Relaxed structures: Bi3SbS2Te4

Sheets with different numbers of (001) layers were taken from layered Bi3SbS2Te4, stacked as in the bulk. Indices refer to the conventional cell of the ordered crystal (Pm). Each sheet stands free in vacuum, and its atoms and in-plane lattice relaxed.

Bi3SbS2Te4 (Pm), relaxed in HSE06+D3 (VASP):
{"group": "Pm", "cell": {"a": 7.294, "b": 4.224, "c": 10.44, "beta": 102.51}, "sites": [["Bi", "1a", 0.4078, 0, 0.2081], ["Bi", "1a", 0.6253, 0, 0.8138], ["Bi", "1b", 0.8936, 0.5, 0.1755], ["S", "1a", 0.7696, 0, 0.3135], ["S", "1a", 0.9893, 0, 0.0052], ["Sb", "1b", 0.0931, 0.5, 0.8169], ["Te", "1a", 0.2113, 0, 0.6581], ["Te", "1b", 0.2845, 0.5, 0.3766], ["Te", "1b", 0.4947, 0.5, 0.9993], ["Te", "1b", 0.7307, 0.5, 0.6331]]}

Bi3SbS2Te4 (Pm), relaxed in rVV10 (our DFT code):
{"group": "Pm", "cell": {"a": 7.447, "b": 4.328, "c": 10.381, "beta": 102.64}, "sites": [["Bi", "1a", 0.4054, 0, 0.2073], ["Bi", "1a", 0.621, 0, 0.8026], ["Bi", "1b", 0.8958, 0.5, 0.1844], ["S", "1a", 0.7707, 0, 0.3247], ["S", "1a", 0.9962, 0, 0.0107], ["Sb", "1b", 0.0933, 0.5, 0.8186], ["Te", "1a", 0.2068, 0, 0.6509], ["Te", "1b", 0.2846, 0.5, 0.383], ["Te", "1b", 0.4961, 0.5, 0.9975], ["Te", "1b", 0.7303, 0.5, 0.6203]]}

Bi3SbS2Te4 (Pm), relaxed in r2SCAN+D3(BJ) (our DFT code):
{"group": "Pm", "cell": {"a": 7.298, "b": 4.241, "c": 10.44, "beta": 102.34}, "sites": [["Bi", "1a", 0.406, 0, 0.206], ["Bi", "1a", 0.6232, 0, 0.8099], ["Bi", "1b", 0.8951, 0.5, 0.178], ["S", "1a", 0.7698, 0, 0.316], ["S", "1a", 0.9936, 0, 0.0075], ["Sb", "1b", 0.0938, 0.5, 0.8198], ["Te", "1a", 0.2104, 0, 0.658], ["Te", "1b", 0.2824, 0.5, 0.3764], ["Te", "1b", 0.4948, 0.5, 0.9985], ["Te", "1b", 0.7309, 0.5, 0.6298]]}

A sheet of Bi3SbS2Te4 (Pm), 1 layer, relaxed in HSE06+D3 (VASP):
10
Lattice="4.2112 0 0 0 7.2683 0 0 0 20.7267" pbc="T T F"
Te 2.106 1.203 6.519
S 0 4.9 7.181
Bi 0 2.48 8.229
Bi 2.106 6.109 8.572
Te 2.106 3.578 10.388
S 0 7.198 10.36
Sb 2.106 1.1 12.278
Bi 0 4.963 12.251
Te 0 2.336 13.893
Te 2.106 6.108 14.123

A sheet of Bi3SbS2Te4 (Pm), 1 layer, relaxed in rVV10 (our DFT code):
10
Lattice="4.2924 0 0 0 7.3918 0 0 0 20.7267" pbc="T T F"
Te 2.146 1.213 6.446
S 0 4.99 7.1
Bi 0 2.51 8.214
Bi 2.146 6.224 8.509
S 0 7.359 10.338
Te 2.146 3.639 10.39
Sb 2.146 1.118 12.279
Bi 0 5.028 12.327
Te 0 2.37 13.972
Te 2.146 6.204 14.218

A sheet of Bi3SbS2Te4 (Pm), 1 layer, relaxed in r2SCAN+D3(BJ) (our DFT code):
10
Lattice="4.2255 0 0 0 7.2749 0 0 0 20.7267" pbc="T T F"
Te 2.113 1.202 6.502
S 0 4.909 7.163
Bi 0 2.477 8.232
Bi 2.113 6.125 8.558
S 0 7.221 10.349
Te 2.113 3.579 10.387
Sb 2.113 1.1 12.273
Bi 0 4.958 12.27
Te 0 2.337 13.91
Te 2.113 6.102 14.148

A sheet of Bi3SbS2Te4 (Pm), 2 layers, relaxed in HSE06+D3 (VASP):
20
Lattice="4.2163 0 0 0 7.272 0 0 0 30.8424" pbc="T T F"
Te 2.108 1.197 6.456
S 0 4.884 7.112
Bi 0 2.462 8.175
Bi 2.108 6.096 8.488
Te 2.108 3.579 10.321
S 0 7.193 10.276
Sb 2.108 1.07 12.143
Bi 0 4.94 12.211
Te 0 2.287 13.784
Te 2.108 6.12 14.052
Te 2.108 3.447 16.718
S 0 7.146 17.376
Bi 0 4.732 18.431
Bi 2.108 1.084 18.769
S 0 2.168 20.549
Te 2.108 5.821 20.582
Bi 0 7.207 22.443
Sb 2.108 3.341 22.466
Te 0 4.574 24.079
Te 2.108 1.079 24.311

A sheet of Bi3SbS2Te4 (Pm), 2 layers, relaxed in rVV10 (our DFT code):
20
Lattice="4.3074 0 0 0 7.4134 0 0 0 30.8424" pbc="T T F"
Te 2.154 1.219 6.431
S 0 4.976 7.07
Bi 0 2.493 8.215
Bi 2.154 6.219 8.443
S 0 7.374 10.274
Te 2.154 3.665 10.37
Sb 2.154 1.086 12.146
Bi 0 5.018 12.351
Te 0 2.301 13.883
Te 2.154 6.257 14.2
Te 2.154 3.509 16.624
S 0 7.28 17.238
Bi 0 4.816 18.395
Bi 2.154 1.107 18.667
S 0 2.239 20.479
Te 2.154 5.938 20.558
Sb 2.154 3.408 22.432
Bi 0 7.334 22.484
Te 0 4.657 24.115
Te 2.154 1.095 24.369

A sheet of Bi3SbS2Te4 (Pm), 2 layers, relaxed in r2SCAN+D3(BJ) (our DFT code):
20
Lattice="4.2317 0 0 0 7.2817 0 0 0 30.8424" pbc="T T F"
Te 2.116 1.201 6.453
S 0 4.892 7.106
Bi 0 2.458 8.198
Bi 2.116 6.113 8.475
Te 2.116 3.591 10.335
S 0 7.224 10.269
Sb 2.116 1.068 12.126
Bi 0 4.936 12.257
Te 0 2.277 13.8
Te 2.116 6.132 14.096
Te 2.116 3.445 16.703
S 0 7.16 17.335
Bi 0 4.74 18.428
Bi 2.116 1.092 18.743
S 0 2.183 20.525
Te 2.116 5.824 20.575
Sb 2.116 3.346 22.454
Bi 0 7.209 22.452
Te 0 4.579 24.087
Te 2.116 1.067 24.327
